Computed properties of Hg2SeS (Cmmm)

This crystal was derived from HgS (P42/mnm) by replacing 50% of the S by Se in an ordered pattern.

Method
The geometry is from r2SCAN (our DFT code, 500 eV cutoff) under symmetry constraints. Values from the hybrid HSE06 (VASP), PBEsol (our DFT code) and the machine-learned potential PET-OMat-S follow a separate relaxation.

Computing times, on virtual CPUs of a shared Intel Xeon server
Method | k-points | One run
r2SCAN (our DFT code) | 4×4×6 | 90 s on 1 CPU
r2SCAN (VASP) | 4×4×6 | not given
PBEsol (our DFT code) | 4×4×6 | 46 s on 1 CPU
mBEEF (VASP) | 4×4×6 | not given
r2SCAN+D3(BJ)-ATM (our DFT code) | 4×4×6 | 51 s on 1 CPU
r2SCANh (our DFT code) | 2×2×4 | 95 s on 1 CPU
HSE06 (VASP) | 2×2×4 | not given
PET-OMat-S | n/a | under 1 s on 1 CPU
One run is the wall time to compute the 8-atom cell from scratch, at fixed geometry with those k-points, plus any analysis of its bands, orbitals and charges, which differs between methods. Semilocal runs correct the energies, forces and stresses of r2SCANh (our DFT code) and HSE06 (VASP) for a coarse k-mesh, and a single run's time leaves them out.

Spin-orbit coupling is left out of the properties listed below, though the crystal holds Hg. The formation energy's elemental references include the S8 molecule. The HSE06 k-mesh is coarse, which can put its gap about 0.1 eV off.

Structure
The crystal is orthorhombic (Cmmm). Its primitive cell in POSCAR format:
Hg2SeS
1.0
7.3725 0.1301 0
0.1301 7.3725 0
0 0 4.2965
S Se Hg
2 2 4
Direct
0.1781 0.8219 0
0.8219 0.1781 0
0.6798 0.6798 0.5
0.3202 0.3202 0.5
0.1785 0.1785 0
0.8215 0.8215 0
0.3083 0.6917 0.5
0.6917 0.3083 0.5

Hg has 2 S at 2.53 to 2.63 and 2 Se at 2.62 to 2.74 Å.

Properties
Property | r2SCAN | HSE06 | PBEsol | PET-OMat-S
Band gap (eV) | 0.00 | 0.21 | 0.00 | n/a
Formation energy (eV/atom) | −0.205 | −0.228 | −0.171 | −0.136
Volume per atom (Å³) | 29.18 | 29.14 | 28.49 | 30.43

It has no band gap in r2SCAN.

Experiment
A sample of this composition has been made, with a cell that fits F-43m (Voronin et al., 2001).

Stability
At 0 K, r2SCAN finds a vibration that is very soft or unstable.